Relaxed structures: Ga3Al2As5

One point defect at a time was put into Ga3Al2As5: Al vacancy (site 1 of 2); Ga vacancy (site 3 of 3); Ga-on-As antisite (site 1 of 5). The perfect cell has 40 atoms. Its lattice was held, and the atoms relaxed.

A neutral Al vacancy (site 1 of 2) in Ga3Al2As5 (R3m), 40-atom cell, relaxed in PBEsol:
{"group": "R3m", "cell": {"a": 8.014, "c": 49.052}, "sites": [["Al", "3a", 0, 0, 0.6004], ["Al", "9b", 0.0028, 0.5014, 0.6019], ["Al", "9b", 0.0045, 0.5023, 0.9995], ["As", "3a", 0, 0, 0.0432], ["As", "3a", 0, 0, 0.2515], ["As", "3a", 0, 0, 0.45], ["As", "3a", 0, 0, 0.6505], ["As", "3a", 0, 0, 0.8492], ["As", "9b", 0.0011, 0.5006, 0.8502], ["As", "9b", 0.0231, 0.5116, 0.6521], ["As", "9b", 0.1673, 0.3346, 0.5837], ["As", "9b", 0.1673, 0.3347, 0.3832], ["As", "9b", 0.1681, 0.3362, 0.7824], ["Ga", "3a", 0, 0, 0.2013], ["Ga", "3a", 0, 0, 0.3997], ["Ga", "3a", 0, 0, 0.7987], ["Ga", "9b", 0.0007, 0.5004, 0.8], ["Ga", "9b", 0.1672, 0.3345, 0.5336], ["Ga", "9b", 0.1724, 0.3448, 0.7318]]}

A neutral Ga vacancy (site 3 of 3) in Ga3Al2As5 (R3m), 40-atom cell, spin-polarized, relaxed in PBEsol:
{"group": "R3m", "cell": {"a": 8.014, "c": 49.052}, "sites": [["Al", "3a", 0, 0, 0.5995], ["Al", "3a", 0, 0, 0.9985], ["Al", "9b", 0.0009, 0.5005, 0.9999], ["Al", "9b", 0.1717, 0.3434, 0.9314], ["As", "3a", 0, 0, 0.0493], ["As", "3a", 0, 0, 0.2438], ["As", "3a", 0, 0, 0.4519], ["As", "3a", 0, 0, 0.6501], ["As", "3a", 0, 0, 0.8505], ["As", "9b", 0.0014, 0.5007, 0.0504], ["As", "9b", 0.025, 0.5125, 0.8521], ["As", "9b", 0.1671, 0.3342, 0.583], ["As", "9b", 0.1673, 0.3347, 0.7838], ["As", "9b", 0.168, 0.336, 0.9823], ["Ga", "3a", 0, 0, 0.4015], ["Ga", "3a", 0, 0, 0.8006], ["Ga", "9b", 0.0032, 0.5016, 0.8021], ["Ga", "9b", 0.006, 0.503, 0.1995], ["Ga", "9b", 0.1672, 0.3345, 0.7336]]}

A neutral Ga-on-As antisite (site 1 of 5) in Ga3Al2As5 (R3m), 40-atom cell, spin-polarized, relaxed in PBEsol:
{"group": "R3m", "cell": {"a": 8.014, "c": 49.052}, "sites": [["Al", "3a", 0, 0, 0.6002], ["Al", "3a", 0, 0, 0.9979], ["Al", "9b", 0.0008, 0.5004, 0.9998], ["Al", "9b", 0.1682, 0.3365, 0.9326], ["As", "3a", 0, 0, 0.2486], ["As", "3a", 0, 0, 0.4498], ["As", "3a", 0, 0, 0.6503], ["As", "3a", 0, 0, 0.8513], ["As", "9b", 0.0008, 0.5004, 0.2502], ["As", "9b", 0.0027, 0.5014, 0.4509], ["As", "9b", 0.167, 0.3341, 0.3835], ["As", "9b", 0.1674, 0.3348, 0.1833], ["As", "9b", 0.1683, 0.3366, 0.9824], ["Ga", "3a", 0, 0, 0.0476], ["Ga", "3a", 0, 0, 0.199], ["Ga", "3a", 0, 0, 0.4], ["Ga", "3a", 0, 0, 0.8017], ["Ga", "9b", 0.0014, 0.5007, 0.2003], ["Ga", "9b", 0.1674, 0.3347, 0.1335], ["Ga", "9b", 0.1681, 0.3363, 0.7347]]}
